Relaxed structures: Y3Fe2B2N3

Films of Y3Fe2B2N3 with (100) faces were cut to different thicknesses. Each has the bulk's composition, and bare surfaces. Indices refer to the conventional cell of the ordered crystal (I4/mmm). The in-plane lattice was held at the bulk's, and all atoms relaxed.

Y3Fe2B2N3 (I4/mmm), spin-polarized, relaxed in PBEsol:
{"group": "I4/mmm", "cell": {"a": 3.412, "c": 20.28}, "sites": [["B", "4e", 0, 0, 0.1879], ["Fe", "4d", 0, 0.5, 0.25], ["N", "2b", 0, 0, 0.5], ["N", "4e", 0, 0, 0.1146], ["Y", "2a", 0, 0, 0], ["Y", "4e", 0, 0, 0.3783]]}

The (100) surface of Y3Fe2B2N3 (I4/mmm), 3.4 Å film, spin-polarized, relaxed in PBEsol:
20
Lattice="20.2798 0 0 0 3.4123 0 0 0 14.7062" pbc="T T F"
Y 10.14 1.706 6.2
N 7.842 1.706 6.369
N 12.437 1.706 6.369
B 6.451 1.706 6.533
B 13.829 1.706 6.533
Fe 5.058 0 6.647
Fe 15.222 0 6.647
Y 2.288 1.706 6.848
Y 17.992 1.706 6.848
N 0 1.706 7.152
N 10.14 0 7.554
Y 7.852 0 7.858
Y 12.428 0 7.858
Fe 5.082 1.706 8.06
Fe 15.198 1.706 8.06
B 3.689 0 8.173
B 16.591 0 8.173
N 2.298 0 8.337
N 17.982 0 8.337
Y 0 0 8.506

The (100) surface of Y3Fe2B2N3 (I4/mmm), 5.1 Å film, spin-polarized, relaxed in PBEsol:
30
Lattice="20.2798 0 0 0 3.4123 0 0 0 16.4124" pbc="T T F"
Y 2.258 1.706 6.513
N 7.834 1.706 6.519
N 12.446 1.706 6.519
Y 18.022 1.706 6.513
Fe 5.064 0 6.608
Fe 15.216 0 6.608
N 0 1.706 6.603
B 6.458 1.706 6.63
Y 10.14 1.706 6.597
B 13.821 1.706 6.63
Y 0 0 8.206
N 2.271 0 8.206
B 3.738 0 8.206
Y 7.661 0 8.206
N 10.14 0 8.206
Y 12.619 0 8.206
B 16.542 0 8.206
N 18.009 0 8.206
Fe 5.061 1.706 8.206
Fe 15.219 1.706 8.206
Fe 5.064 0 9.805
Fe 15.216 0 9.805
N 0 1.706 9.809
B 6.458 1.706 9.782
Y 10.14 1.706 9.815
B 13.821 1.706 9.782
Y 2.258 1.706 9.899
N 7.834 1.706 9.893
N 12.446 1.706 9.893
Y 18.022 1.706 9.899

The (100) surface of Y3Fe2B2N3 (I4/mmm), 6.8 Å film, spin-polarized, relaxed in PBEsol:
40
Lattice="20.2798 0 0 0 3.4123 0 0 0 18.1186" pbc="T T F"
N 7.813 1.706 6.458
Y 10.14 1.706 6.498
N 12.466 1.706 6.458
Fe 5.051 0 6.6
Fe 15.229 0 6.6
Y 2.278 1.706 6.638
B 6.439 1.706 6.587
B 13.84 1.706 6.587
Y 18.002 1.706 6.638
N 0 1.706 6.826
N 10.14 0 7.927
Y 7.618 0 8.107
Y 12.661 0 8.107
Fe 5.066 1.706 8.148
Fe 15.213 1.706 8.148
N 2.295 0 8.231
N 17.985 0 8.231
Y 0 0 8.313
B 3.781 0 8.281
B 16.499 0 8.281
B 6.359 1.706 9.838
Y 10.14 1.706 9.805
B 13.921 1.706 9.838
N 7.845 1.706 9.887
N 12.434 1.706 9.887
Fe 5.073 0 9.97
Fe 15.206 0 9.97
Y 2.522 1.706 10.012
Y 17.758 1.706 10.012
N 0 1.706 10.191
N 10.14 0 11.293
B 3.701 0 11.531
Y 7.862 0 11.48
Y 12.418 0 11.48
B 16.579 0 11.531
Fe 5.089 1.706 11.518
Fe 15.19 1.706 11.518
Y 0 0 11.621
N 2.327 0 11.66
N 17.953 0 11.66
